Trigonal Cu2ClI from first principles

This crystal was modelled from Ag2ClI (R-3m; itself made from AgCl by substitution) by replacing Ag by Cu.

Method
Structure relaxed by LDA in the program GPAW. Relaxed separately: the machine-learned potential PET-OMat-S and RPBE (VASP).

Computing times, on virtual CPUs of a shared server
Method | k-points | One run
LDA (GPAW) | 11×11×11 | 3.8 min on 2 CPUs
RPBE (VASP) | 11×11×11 | not given
r2SCAN+D4 (VASP) | 11×11×11 | not given
PET-OMat-S | n/a | under 1 s on 1 CPU
One run is the wall time to compute the 4-atom cell from scratch, at fixed geometry with those k-points, plus any analysis of its bands, orbitals and charges, which differs between methods.

A machine-learned potential finds that this structure, once disturbed, distorts and gains at least 182 meV per atom. The density of states is a broadened average over interpolated bands, and can be 20% or more from the value at the Fermi level itself. The orbitals' densities at the program's own Fermi level add up to more than the LDA density of states. Two such values in three are over 10% too low, and some by half. The formation energy's elemental references include the I2 molecule.

Properties
Method | Formation energy (eV/atom) | Volume per atom (Å³) | Density of states at E_F (states/eV per atom)
LDA | −0.250 | 18.23 | 0.13
PET-OMat-S | −0.156 | 20.10 | n/a
RPBE | −0.020 | 21.85 | n/a

It has no band gap in LDA, and the states at the Fermi level are mainly Cu d and I p. The tight-binding model GFN1-xTB disagrees on the band gap, giving 1.00 eV.

Stability
At 0 K, PET-OMat-S finds it unstable against strain.

Structure
The crystal is trigonal (R-3m). Its primitive cell in POSCAR format:
Cu2ClI
1.0
1.8904 3.2742 0
-1.8904 3.2742 0
0 -2.1828 5.8914
Cl Cu I
1 2 1
Direct
0.5 0.5 0.5
0.2416 0.2416 0.7248
0.7584 0.7584 0.2752
0 0 0